Relaxed structures: Ga4AlAs2Sb3

One point defect at a time was put into Ga4AlAs2Sb3: As vacancy (next to 1 Al and 3 Ga); As vacancy (next to 4 Ga); Al-on-Sb antisite (site 3 of 3). The perfect cell has 30 atoms. Its lattice was held, and the atoms relaxed.

A neutral As vacancy (next to 1 Al and 3 Ga) in Ga4AlAs2Sb3 (R3m), 30-atom cell, relaxed in PBE (VASP):
29
Lattice="6.412 -3.7019 0 6.412 3.7019 0 -2.1373 1.234 17.4186" pbc="T T T"
Ga 0.515 -0.297 0.063
Sb 4.324 -0.085 2.371
Sb 8.647 -0.001 2.371
Sb 0.068 -0.04 2.66
Ga 6.483 -1.191 3.445
Ga 4.273 2.385 3.445
Ga 2.265 -1.308 3.54
As 6.434 -1.23 5.98
As 4.283 2.447 5.98
As 2.154 -1.244 6.054
Ga 4.294 -2.479 6.792
Ga 6.402 1.214 6.807
Ga 2.15 1.253 6.807
Sb 4.245 -2.451 9.54
Sb 6.333 1.227 9.549
Sb 2.104 1.305 9.549
Ga -0.006 0.004 10.494
Ga 4.17 -0.001 10.594
Ga 8.498 0.092 10.594
Sb -0.042 0.024 13.191
Sb 3.971 0.006 13.318
Sb 8.393 0.26 13.318
Al 6.248 -1.169 14.076
Al 4.136 2.578 14.076
Al 1.827 -1.055 14.865
As 6.501 -1.23 16.531
As 4.315 2.389 16.531
Ga 2.171 0.954 16.964
Ga 6.671 1.345 16.964

A neutral As vacancy (next to 4 Ga) in Ga4AlAs2Sb3 (R3m), 30-atom cell, relaxed in PBE (VASP):
29
Lattice="6.412 -3.7019 0 6.412 3.7019 0 -2.1373 1.234 17.4186" pbc="T T T"
Ga 8.585 -0.081 0.04
Ga 6.34 3.62 0.048
Sb 4.258 0.017 2.688
Sb 8.702 -0.253 2.787
Sb 6.22 3.449 2.792
Ga 6.37 -1.388 3.5
Ga 8.555 2.315 3.496
Ga 4.255 2.116 4.495
As 2.082 -1.157 5.976
As 6.435 -1.158 5.979
Ga 2.283 1.382 6.484
Ga 6.238 1.377 6.488
Ga 4.256 -1.884 6.947
Sb 2.168 1.329 9.294
Sb 6.36 1.32 9.297
Sb 4.258 -2.391 9.553
Ga 0.055 0.049 10.351
Ga 8.468 0.047 10.378
Ga 4.261 0.143 10.43
Sb 0 0.01 13.075
Sb 4.256 0.017 13.127
Sb 8.52 0.006 13.112
Al 6.387 -1.243 14.12
Al 4.274 2.486 14.107
Al 8.526 2.473 14.121
As 6.361 -1.29 16.63
As 4.291 2.421 16.622
As 8.533 2.448 16.632
Ga 2.122 1.245 17.381

A neutral Al-on-Sb antisite (site 3 of 3) in Ga4AlAs2Sb3 (R3m), 30-atom cell, relaxed in PBE (VASP):
30
Lattice="6.412 -3.7019 0 6.412 3.7019 0 -2.1373 1.234 17.4186" pbc="T T T"
Ga 0.001 0 0.021
Al 0 0 2.531
Sb 4.275 -0.001 2.628
Sb 8.55 0 2.628
Ga 6.413 -1.376 3.543
Ga 2.012 -1.162 3.543
Ga 4.398 2.539 3.543
As 2.141 -1.236 6.038
As 6.412 -1.228 6.039
As 4.269 2.465 6.039
Ga 4.285 -2.474 6.798
Ga 2.125 1.227 6.801
Ga 6.411 1.248 6.801
Sb 4.275 -2.468 9.499
Sb 2.137 1.234 9.503
Sb 6.412 1.234 9.503
Ga -0.001 0.001 10.464
Ga 4.275 -0.002 10.463
Ga 8.551 0.001 10.463
Sb -0.004 0.002 13.138
Sb 4.274 -0.004 13.136
Sb 8.552 0.002 13.136
Al 2.133 -1.231 14.117
Al 6.416 -1.231 14.117
Al 4.274 2.463 14.117
As 2.14 -1.235 16.589
As 6.411 -1.236 16.59
As 4.276 2.47 16.59
Ga 2.138 1.233 17.338
Ga 6.413 1.234 17.338
